Relaxed structures: Cu2Te

The crystal structure of Cu2Te was changed from Fm-3m to Imm2, C2/c or I41/amd. The composition was held, and the atoms and the lattice relaxed within each structure's symmetry.

Cu2Te (I41/amd), unstable to distortion according to a learned potential, relaxed in PBE (Quantum ESPRESSO) (doubtful):
{"group": "I4_1/amd", "origin": 2, "cell": {"a": 7.469, "c": 4.489}, "sites": [["Cu", "8c", 0, 0, 0], ["Te", "4b", 0, 0.25, 0.375]]}
